Relaxed structures: Hf4InSnN2

In Hf4InSnN2, every Sn atom was replaced by Ge or Pt. Each began in the structure of Hf4InSnN2, and the atoms and the lattice relaxed within its symmetry.

Hf4InSnN2 (P-6m2), relaxed in PBEsol (our DFT code):
{"group": "P-6m2", "cell": {"a": 3.219, "c": 14.57}, "sites": [["Hf", "2g", 0, 0, 0.3377], ["Hf", "2h", "1/3", "2/3", 0.1671], ["In", "1a", 0, 0, 0], ["N", "2i", "2/3", "1/3", 0.2509], ["Sn", "1d", "1/3", "2/3", 0.5]]}

Hf4InSnN2 (P-6m2), relaxed in BEEF-vdW (VASP):
{"group": "P-6m2", "cell": {"a": 3.253, "c": 14.789}, "sites": [["Hf", "2g", 0, 0, 0.3377], ["Hf", "2h", "1/3", "2/3", 0.1675], ["In", "1a", 0, 0, 0], ["N", "2i", "2/3", "1/3", 0.2511], ["Sn", "1d", "1/3", "2/3", 0.5]]}

Hf4InSnN2 (P-6m2), relaxed in r2SCAN+SOC (our DFT code):
{"group": "P-6m2", "cell": {"a": 3.239, "c": 14.645}, "sites": [["Hf", "2g", 0, 0, 0.3381], ["Hf", "2h", "1/3", "2/3", 0.1671], ["In", "1a", 0, 0, 0], ["N", "2i", "2/3", "1/3", 0.2509], ["Sn", "1d", "1/3", "2/3", 0.5]]}

Hf4InSnN2 (P-6m2), relaxed in HSE06 (our DFT code):
{"group": "P-6m2", "cell": {"a": 3.239, "c": 14.676}, "sites": [["Hf", "2g", 0, 0, 0.3375], ["Hf", "2h", "1/3", "2/3", 0.1673], ["In", "1a", 0, 0, 0], ["N", "2i", "2/3", "1/3", 0.2508], ["Sn", "1d", "1/3", "2/3", 0.5]]}

Hf4InSnN2 (P-6m2), relaxed in HSEsol (our DFT code):
{"group": "P-6m2", "cell": {"a": 3.215, "c": 14.553}, "sites": [["Hf", "2g", 0, 0, 0.3375], ["Hf", "2h", "1/3", "2/3", 0.1671], ["In", "1a", 0, 0, 0], ["N", "2i", "2/3", "1/3", 0.2508], ["Sn", "1d", "1/3", "2/3", 0.5]]}

Hf4InSnN2 (P-6m2), relaxed in LDA (SIESTA):
{"group": "P-6m2", "cell": {"a": 3.192, "c": 14.449}, "sites": [["Hf", "2g", 0, 0, 0.3373], ["Hf", "2h", "1/3", "2/3", 0.1667], ["In", "1a", 0, 0, 0], ["N", "2i", "2/3", "1/3", 0.2505], ["Sn", "1d", "1/3", "2/3", 0.5]]}

Hf4InGeN2 (P-6m2), relaxed in BEEF-vdW (VASP):
{"group": "P-6m2", "cell": {"a": 3.243, "c": 14.235}, "sites": [["Ge", "1d", "1/3", "2/3", 0.5], ["Hf", "2g", 0, 0, 0.3505], ["Hf", "2h", "1/3", "2/3", 0.1741], ["In", "1a", 0, 0, 0], ["N", "2i", "2/3", "1/3", 0.2617]]}

Hf4InGeN2 (P-6m2), relaxed in r2SCAN+SOC (our DFT code):
{"group": "P-6m2", "cell": {"a": 3.233, "c": 14.072}, "sites": [["Ge", "1d", "1/3", "2/3", 0.5], ["Hf", "2g", 0, 0, 0.3512], ["Hf", "2h", "1/3", "2/3", 0.1739], ["In", "1a", 0, 0, 0], ["N", "2i", "2/3", "1/3", 0.2618]]}

Hf4InGeN2 (P-6m2), relaxed in HSE06 (our DFT code):
{"group": "P-6m2", "cell": {"a": 3.243, "c": 14.025}, "sites": [["Ge", "1d", "1/3", "2/3", 0.5], ["Hf", "2g", 0, 0, 0.3518], ["Hf", "2h", "1/3", "2/3", 0.1746], ["In", "1a", 0, 0, 0], ["N", "2i", "2/3", "1/3", 0.2624]]}

Hf4InGeN2 (P-6m2), relaxed in HSEsol (our DFT code):
{"group": "P-6m2", "cell": {"a": 3.218, "c": 13.923}, "sites": [["Ge", "1d", "1/3", "2/3", 0.5], ["Hf", "2g", 0, 0, 0.3515], ["Hf", "2h", "1/3", "2/3", 0.1742], ["In", "1a", 0, 0, 0], ["N", "2i", "2/3", "1/3", 0.262]]}

Hf4InGeN2 (P-6m2), relaxed in LDA (SIESTA):
{"group": "P-6m2", "cell": {"a": 3.184, "c": 13.919}, "sites": [["Ge", "1d", "1/3", "2/3", 0.5], ["Hf", "2g", 0, 0, 0.3499], ["Hf", "2h", "1/3", "2/3", 0.1732], ["In", "1a", 0, 0, 0], ["N", "2i", "2/3", "1/3", 0.2607]]}

Hf4InPtN2 (P-6m2), relaxed in PBEsol (our DFT code):
{"group": "P-6m2", "cell": {"a": 3.207, "c": 14.094}, "sites": [["Hf", "2g", 0, 0, 0.3501], ["Hf", "2h", "1/3", "2/3", 0.1724], ["In", "1a", 0, 0, 0], ["N", "2i", "2/3", "1/3", 0.2609], ["Pt", "1d", "1/3", "2/3", 0.5]]}

Hf4InPtN2 (P-6m2), relaxed in BEEF-vdW (VASP):
{"group": "P-6m2", "cell": {"a": 3.242, "c": 14.296}, "sites": [["Hf", "2g", 0, 0, 0.3501], ["Hf", "2h", "1/3", "2/3", 0.1729], ["In", "1a", 0, 0, 0], ["N", "2i", "2/3", "1/3", 0.2617], ["Pt", "1d", "1/3", "2/3", 0.5]]}

Hf4InPtN2 (P-6m2), relaxed in r2SCAN+SOC (our DFT code):
{"group": "P-6m2", "cell": {"a": 3.224, "c": 14.186}, "sites": [["Hf", "2g", 0, 0, 0.3508], ["Hf", "2h", "1/3", "2/3", 0.1724], ["In", "1a", 0, 0, 0], ["N", "2i", "2/3", "1/3", 0.2619], ["Pt", "1d", "1/3", "2/3", 0.5]]}

Hf4InPtN2 (P-6m2), relaxed in HSE06 (our DFT code):
{"group": "P-6m2", "cell": {"a": 3.216, "c": 14.286}, "sites": [["Hf", "2g", 0, 0, 0.3489], ["Hf", "2h", "1/3", "2/3", 0.172], ["In", "1a", 0, 0, 0], ["N", "2i", "2/3", "1/3", 0.261], ["Pt", "1d", "1/3", "2/3", 0.5]]}

Hf4InPtN2 (P-6m2), relaxed in HSEsol (our DFT code):
{"group": "P-6m2", "cell": {"a": 3.191, "c": 14.177}, "sites": [["Hf", "2g", 0, 0, 0.3486], ["Hf", "2h", "1/3", "2/3", 0.1717], ["In", "1a", 0, 0, 0], ["N", "2i", "2/3", "1/3", 0.2606], ["Pt", "1d", "1/3", "2/3", 0.5]]}

Hf4InGeN2 (P-6m2), held on the lattice of Hf4InSnN2, relaxed in r2SCAN (our DFT code):
{"group": "P-6m2", "cell": {"a": 3.24, "c": 14.657}, "sites": [["Ge", "1d", "1/3", "2/3", 0.5], ["Hf", "2g", 0, 0, 0.3507], ["Hf", "2h", "1/3", "2/3", 0.1758], ["In", "1a", 0, 0, 0], ["N", "2i", "2/3", "1/3", 0.2629]]}

Hf4InGeN2 (P-6m2), held on the lattice of Hf4InSnN2, relaxed in PBEsol (our DFT code):
{"group": "P-6m2", "cell": {"a": 3.219, "c": 14.57}, "sites": [["Ge", "1d", "1/3", "2/3", 0.5], ["Hf", "2g", 0, 0, 0.3499], ["Hf", "2h", "1/3", "2/3", 0.1756], ["In", "1a", 0, 0, 0], ["N", "2i", "2/3", "1/3", 0.262]]}

Hf4InGeN2 (P-6m2), held on the lattice of Hf4InSnN2, relaxed in BEEF-vdW (VASP):
{"group": "P-6m2", "cell": {"a": 3.253, "c": 14.789}, "sites": [["Ge", "1d", "1/3", "2/3", 0.5], ["Hf", "2g", 0, 0, 0.3503], ["Hf", "2h", "1/3", "2/3", 0.1763], ["In", "1a", 0, 0, 0], ["N", "2i", "2/3", "1/3", 0.2628]]}

Hf4InGeN2 (P-6m2), held on the lattice of Hf4InSnN2, relaxed in r2SCAN+SOC (our DFT code):
{"group": "P-6m2", "cell": {"a": 3.239, "c": 14.646}, "sites": [["Ge", "1d", "1/3", "2/3", 0.5], ["Hf", "2g", 0, 0, 0.3506], ["Hf", "2h", "1/3", "2/3", 0.1759], ["In", "1a", 0, 0, 0], ["N", "2i", "2/3", "1/3", 0.2628]]}

Hf4InGeN2 (P-6m2), held on the lattice of Hf4InSnN2, relaxed in HSE06 (our DFT code):
{"group": "P-6m2", "cell": {"a": 3.239, "c": 14.674}, "sites": [["Ge", "1d", "1/3", "2/3", 0.5], ["Hf", "2g", 0, 0, 0.3494], ["Hf", "2h", "1/3", "2/3", 0.1755], ["In", "1a", 0, 0, 0], ["N", "2i", "2/3", "1/3", 0.2622]]}

Hf4InGeN2 (P-6m2), held on the lattice of Hf4InSnN2, relaxed in HSEsol (our DFT code):
{"group": "P-6m2", "cell": {"a": 3.215, "c": 14.552}, "sites": [["Ge", "1d", "1/3", "2/3", 0.5], ["Hf", "2g", 0, 0, 0.3491], ["Hf", "2h", "1/3", "2/3", 0.1751], ["In", "1a", 0, 0, 0], ["N", "2i", "2/3", "1/3", 0.2616]]}
